Relaxed structures: NbV

Films of NbV with (100) faces were cut to different thicknesses. Each has the bulk's composition, and bare surfaces. The in-plane lattice was held at the bulk's, and all atoms relaxed.

The (100) surface of NbV (Cmmm), 4.8 Å film, relaxed in PBE (GPAW):
6
Lattice="4.2841 0 0 0 4.6326 0 0 0 16.2055" pbc="T T F"
Nb 2.142 0 6.628
V 0 2.316 6.787
V 0 0 8.103
Nb 2.142 2.316 8.103
V 0 2.316 9.418
Nb 2.142 0 9.578

The (100) surface of NbV (Cmmm), 6.4 Å film, relaxed in PBE (GPAW):
8
Lattice="4.2841 0 0 0 4.6326 0 0 0 17.8082" pbc="T T F"
Nb 2.142 0 6.535
V 0 2.316 6.803
V 0 0 8.142
Nb 2.142 2.316 8.074
Nb 2.142 0 9.734
V 0 2.316 9.666
V 0 0 11.005
Nb 2.142 2.316 11.273

The (100) surface of NbV (Cmmm), 8.0 Å film, relaxed in PBE (GPAW):
10
Lattice="4.2841 0 0 0 4.6326 0 0 0 19.4109" pbc="T T F"
Nb 2.142 0 6.592
V 0 2.316 6.82
V 0 0 8.089
Nb 2.142 2.316 8.086
Nb 2.142 0 9.705
V 0 2.316 9.705
V 0 0 11.322
Nb 2.142 2.316 11.325
V 0 2.316 12.591
Nb 2.142 0 12.819

The (100) surface of NbV (Cmmm), 9.6 Å film, relaxed in PBE (GPAW):
12
Lattice="4.2841 0 0 0 4.6326 0 0 0 21.0136" pbc="T T F"
Nb 2.142 0 6.583
V 0 2.316 6.799
V 0 0 8.098
Nb 2.142 2.316 8.102
Nb 2.142 0 9.676
V 0 2.316 9.678
V 0 0 11.336
Nb 2.142 2.316 11.338
Nb 2.142 0 12.912
V 0 2.316 12.915
V 0 0 14.215
Nb 2.142 2.316 14.43
